Relaxed structures: YbSi

Films of YbSi with (001) faces were cut to different thicknesses. Each has the bulk's composition, and bare surfaces. The in-plane lattice was held at the bulk's, and all atoms relaxed.

The (001) surface of YbSi (Cmcm), 5.8 Å film, relaxed in r2SCAN (VASP):
6
Lattice="5.7261 -0.0295 0 -1.7411 4.1415 0 0 0 16.8336" pbc="T T F"
Yb 2.672 3.56 6.37
Si -0.254 2.33 6.503
Yb 1.366 0.574 8.417
Si 4.206 1.768 8.417
Si -0.254 2.33 10.33
Yb 2.672 3.56 10.464

The (001) surface of YbSi (Cmcm), 5.8 Å film, relaxed in PBEsol (VASP):
6
Lattice="5.7107 0.0002 0 -1.7153 4.0802 0 0 0 16.8336" pbc="T T F"
Yb 2.68 3.527 6.405
Si -0.225 2.306 6.523
Yb 1.36 0.572 8.417
Si 4.181 1.758 8.417
Si -0.225 2.306 10.31
Yb 2.68 3.527 10.428

The (001) surface of YbSi (Cmcm), 7.7 Å film, relaxed in r2SCAN (VASP):
8
Lattice="5.7261 -0.0295 0 -1.7411 4.1415 0 0 0 18.7504" pbc="T T F"
Yb 2.704 3.573 6.273
Si -0.217 2.346 6.415
Si 4.27 1.795 8.348
Yb 1.401 0.589 8.376
Si -0.285 2.317 10.403
Yb 2.584 3.523 10.375
Si 4.202 1.766 12.335
Yb 1.281 0.539 12.477

The (001) surface of YbSi (Cmcm), 9.6 Å film, relaxed in r2SCAN (VASP):
10
Lattice="5.7261 -0.0295 0 -1.7411 4.1415 0 0 0 20.6672" pbc="T T F"
Yb 2.673 3.56 6.238
Si -0.269 2.324 6.393
Yb 1.364 0.574 8.312
Si 4.23 1.778 8.339
Si -0.249 2.332 10.334
Yb 2.629 3.542 10.334
Si 4.23 1.778 12.328
Yb 1.364 0.574 12.355
Si -0.269 2.324 14.274
Yb 2.673 3.56 14.429

The (001) surface of YbSi (Cmcm), 9.6 Å film, relaxed in PBEsol (VASP):
10
Lattice="5.7107 0.0002 0 -1.7153 4.0802 0 0 0 20.6672" pbc="T T F"
Yb 2.685 3.529 6.282
Si -0.245 2.298 6.414
Yb 1.363 0.573 8.337
Si 4.22 1.774 8.352
Si -0.238 2.3 10.334
Yb 2.634 3.508 10.334
Yb 1.363 0.573 12.331
Si 4.22 1.774 12.315
Si -0.245 2.298 14.253
Yb 2.685 3.529 14.386

The (001) surface of YbSi (Cmcm), 11.5 Å film, relaxed in r2SCAN (VASP):
12
Lattice="5.7261 -0.0295 0 -1.7411 4.1415 0 0 0 22.584" pbc="T T F"
Yb 2.712 3.577 6.223
Si -0.24 2.336 6.385
Yb 1.389 0.584 8.277
Si 4.261 1.791 8.331
Si -0.21 2.348 10.31
Yb 2.654 3.553 10.295
Yb 1.331 0.559 12.289
Si 4.195 1.764 12.274
Si -0.276 2.321 14.253
Yb 2.596 3.528 14.307
Si 4.225 1.776 16.199
Yb 1.273 0.535 16.361
